Relaxed structures: TiTaSi4

One point defect at a time was put into TiTaSi4: Si vacancy (site 3 of 4); Ti vacancy; Ta-on-Ti antisite. The perfect cell has 30 atoms. Its lattice was held, and the atoms relaxed.

A neutral Ta-on-Ti antisite in TiTaSi4 (Amm2), 30-atom cell, relaxed in r2SCAN:
30
Lattice="-3.5782 -1.767 -6.8553 3.5782 1.767 -6.8553 3.5782 -7.0678 0" pbc="T T T"
Ti 1.792 -3.526 -12.268
Si 3.563 -7.067 -10.311
Si 1.79 -5.299 -10.331
Si -0.007 -3.534 -10.343
Si 3.578 -3.534 -10.331
Si 1.789 -1.788 -10.294
Ta 0 -5.301 -8.331
Ta 3.574 -5.299 -8.322
Ta -0.009 -1.77 -8.33
Ta 3.583 -1.769 -8.322
Si 1.787 -7.06 -7.609
Si -1.787 -3.542 -7.609
Si 1.792 -3.531 -7.586
Si 5.364 -3.537 -7.586
Si 1.789 0 -7.608
Si -0.009 -7.044 -6.007
Si 3.59 -7.045 -6.013
Si 0.009 -3.557 -6.007
Si 3.578 -3.534 -5.98
Si 3.567 -0.023 -6.013
Ti 1.786 -5.309 -5.412
Ti 5.382 -5.301 -5.423
Ta -1.789 -1.767 -5.39
Ti 1.774 -1.766 -5.423
Si 3.585 -5.301 -3.487
Si 1.788 -3.536 -3.476
Si 0.015 -1.768 -3.455
Si 1.789 0 -3.479
Si 1.79 -7.047 -3.438
Ta 0.009 0.003 -1.475
